Crystal record: Sr2LuMn3O7 (Pmmm)

The starting structure is that of Ba2LuCu3O7 (Pmmm), with Cu replaced by Mn, and Ba replaced by Sr.

VASP relaxed the atoms and the lattice in PBE+U, with PBE PAW potentials (O, Mn_pv, Sr_sv, Lu_3), a 520 eV cutoff, Gaussian smearing of 0.05 eV, U = 3.9 eV on Mn d and 6×6×2 k-points along the computed cell's own vectors. r2SCAN was run once at that geometry, with no U, from the same starting spins. The spins are collinear and spin–orbit coupling is left out, so no moment has an orbital part. An atom's moment is the part within a sphere round it, so the atoms' moments needn't add up to the cell's. In a test, such moments on V to Ni lay typically 0.2 to 0.4 μB from measured ordered moments. In a test, a search of spin orders like the one below ended with antiparallel spins for three in four known antiferromagnets, and with parallel ones for seven in eight ferromagnets.

Computing times, on virtual CPUs of a shared Intel Xeon server
Method | k-points | Work | Runs | Total CPU time
PBE+U (VASP) | 6×6×2 | 1 cell of 13 atoms, relaxed | 9 | 8.5 h
r2SCAN (VASP) | 6×6×2 | 1 cell of 13 atoms, fixed geometry | 1 | 64 min
A total includes any relaxation, mostly from another method's geometry, and further runs for band edges, spin states, other properties or references, whose cells and meshes can differ.

A machine-learned potential finds that the relaxed structure, once disturbed, distorts and gains about 36 meV per atom or more. With the Lu_3 pseudopotential, Lu's bonds to O and F come out up to about 1% shorter than in all-electron runs with the same functional, and volumes up to 4% smaller. In a metal, r2SCAN tends to overstate moments. The PBE+U formation energy is against the pure elements, each relaxed by the same method but with no U on Mn. It includes the fitted corrections of Wang et al. (2021) that the Materials Project uses: −0.687 eV for each O and −1.668 eV for each Mn. In a test on known compounds, such values lay typically 0.05 eV per atom from measured enthalpies, and over 0.18 in one case of ten. It doesn't show whether the crystal is stable against other compounds.

The crystal is orthorhombic (Pmmm). Its 13-atom cell in POSCAR format:
Sr2LuMn3O7
1.0
3.7876 0 0
0 4.0028 0
0 0 11.6693
O Mn Sr Lu
7 3 2 1
Direct
0 0.5 0
0 0.5 0.3794
0 0.5 0.6206
0.5 0 0.3864
0.5 0 0.6136
0 0 0.1686
0 0 0.8314
0 0 0.3464
0 0 0.6536
0 0 0
0.5 0.5 0.1747
0.5 0.5 0.8253
0.5 0.5 0.5

Spin moments in μB, in the same order of atoms:
PBE+U: −0.02 0.00 0.00 0.00 0.00 0.03 0.03 4.25 4.25 3.97 −0.01 −0.01 0.02
r2SCAN: 0.01 0.05 0.05 0.06 0.06 0.08 0.08 4.09 4.09 3.53 −0.01 −0.01 0.02

Net spin moment of the 13-atom cell: PBE+U gives 13.00 μB, r2SCAN gives 12.54 μB
Formation energy: PBE+U gives −2.667 eV/atom
Volume: PBE+U gives 13.61 Å³ per atom

In PBE+U the state given has parallel spins, and no gap or one of under 0.1 eV. Its spins started with sizes of 5 μB on Mn. The crystal was first relaxed from a start with parallel spins, and two other patterns of signs were then tried at that geometry. The first state is the one given. The nearest other had antiparallel spins that cancel, and lay 8 meV per atom of Mn above it. So small a difference leaves the true order open. The relaxation kept the symmetry of the atoms and their starting spins. Any distortions of under 0.02 Å were then averaged out.